Relaxed structures: ScHfIrPd

One point defect at a time was put into ScHfIrPd: Hf-on-Pd antisite; Hf-on-Ir antisite. The perfect cell has 32 atoms. Its lattice was held, and the atoms relaxed.

ScHfIrPd (F-43m), relaxed in PBEsol:
{"group": "F-43m", "cell": {"a": 6.489}, "sites": [["Hf", "4b", 0, 0, 0.5], ["Ir", "4d", 0.25, 0.25, 0.75], ["Pd", "4c", 0.25, 0.25, 0.25], ["Sc", "4a", 0, 0, 0]]}

ScHfIrPd (F-43m), relaxed in r2SCAN+D3(BJ):
{"group": "F-43m", "cell": {"a": 6.505}, "sites": [["Hf", "4b", 0, 0, 0.5], ["Ir", "4d", 0.25, 0.25, 0.75], ["Pd", "4c", 0.25, 0.25, 0.25], ["Sc", "4a", 0, 0, 0]]}

A neutral Hf-on-Pd antisite in ScHfIrPd (F-43m), 32-atom cell, relaxed in r2SCAN:
{"group": "F-43m", "cell": {"a": 13.074}, "sites": [["Hf", "4a", 0, 0, 0], ["Hf", "16e", 0.1238, 0.1238, 0.3762], ["Hf", "16e", 0.1268, 0.1268, 0.8732], ["Ir", "4c", 0.25, 0.25, 0.25], ["Ir", "4d", 0.25, 0.25, 0.75], ["Ir", "24f", 0, 0, 0.2512], ["Pd", "4b", 0, 0, 0.5], ["Pd", "24g", 0.0024, 0.25, 0.25], ["Sc", "16e", 0.1247, 0.1247, 0.6247], ["Sc", "16e", 0.1272, 0.1272, 0.1272]]}

A neutral Hf-on-Pd antisite in ScHfIrPd (F-43m), 32-atom cell, relaxed in PBEsol:
{"group": "F-43m", "cell": {"a": 12.979}, "sites": [["Hf", "4a", 0, 0, 0], ["Hf", "16e", 0.1239, 0.1239, 0.3761], ["Hf", "16e", 0.1265, 0.1265, 0.8735], ["Ir", "4c", 0.25, 0.25, 0.25], ["Ir", "4d", 0.25, 0.25, 0.75], ["Ir", "24f", 0, 0, 0.2515], ["Pd", "4b", 0, 0, 0.5], ["Pd", "24g", 0.0019, 0.25, 0.25], ["Sc", "16e", 0.1248, 0.1248, 0.6248], ["Sc", "16e", 0.1271, 0.1271, 0.1271]]}

A neutral Hf-on-Pd antisite in ScHfIrPd (F-43m), 32-atom cell, relaxed in r2SCAN+D3(BJ):
{"group": "F-43m", "cell": {"a": 13.009}, "sites": [["Hf", "4a", 0, 0, 0], ["Hf", "16e", 0.1238, 0.1238, 0.3762], ["Hf", "16e", 0.1267, 0.1267, 0.8733], ["Ir", "4c", 0.25, 0.25, 0.25], ["Ir", "4d", 0.25, 0.25, 0.75], ["Ir", "24f", 0, 0, 0.2513], ["Pd", "4b", 0, 0, 0.5], ["Pd", "24g", 0.0022, 0.25, 0.25], ["Sc", "16e", 0.1248, 0.1248, 0.6248], ["Sc", "16e", 0.1271, 0.1271, 0.1271]]}

A neutral Hf-on-Ir antisite in ScHfIrPd (F-43m), 32-atom cell, relaxed in r2SCAN:
{"group": "F-43m", "cell": {"a": 13.074}, "sites": [["Hf", "4d", 0.25, 0.25, 0.75], ["Hf", "16e", 0.1206, 0.1206, 0.8794], ["Hf", "16e", 0.1261, 0.1261, 0.3739], ["Ir", "4c", 0.25, 0.25, 0.25], ["Ir", "24f", 0, 0, 0.2509], ["Pd", "4a", 0, 0, 0], ["Pd", "4b", 0, 0, 0.5], ["Pd", "24g", 0.0036, 0.25, 0.75], ["Sc", "16e", 0.1222, 0.1222, 0.6222], ["Sc", "16e", 0.1263, 0.1263, 0.1263]]}

A neutral Hf-on-Ir antisite in ScHfIrPd (F-43m), 32-atom cell, relaxed in PBEsol:
{"group": "F-43m", "cell": {"a": 12.979}, "sites": [["Hf", "4d", 0.25, 0.25, 0.75], ["Hf", "16e", 0.1215, 0.1215, 0.8785], ["Hf", "16e", 0.1259, 0.1259, 0.3741], ["Ir", "4c", 0.25, 0.25, 0.25], ["Ir", "24f", 0, 0, 0.2508], ["Pd", "4a", 0, 0, 0], ["Pd", "4b", 0, 0, 0.5], ["Pd", "24g", 0.0019, 0.25, 0.75], ["Sc", "16e", 0.1223, 0.1223, 0.6223], ["Sc", "16e", 0.1258, 0.1258, 0.1258]]}

A neutral Hf-on-Ir antisite in ScHfIrPd (F-43m), 32-atom cell, relaxed in r2SCAN+D3(BJ):
{"group": "F-43m", "cell": {"a": 13.009}, "sites": [["Hf", "4d", 0.25, 0.25, 0.75], ["Hf", "16e", 0.1209, 0.1209, 0.8791], ["Hf", "16e", 0.126, 0.126, 0.374], ["Ir", "4c", 0.25, 0.25, 0.25], ["Ir", "24f", 0, 0, 0.2509], ["Pd", "4a", 0, 0, 0], ["Pd", "4b", 0, 0, 0.5], ["Pd", "24g", 0.0031, 0.25, 0.75], ["Sc", "16e", 0.1223, 0.1223, 0.6223], ["Sc", "16e", 0.1262, 0.1262, 0.1262]]}
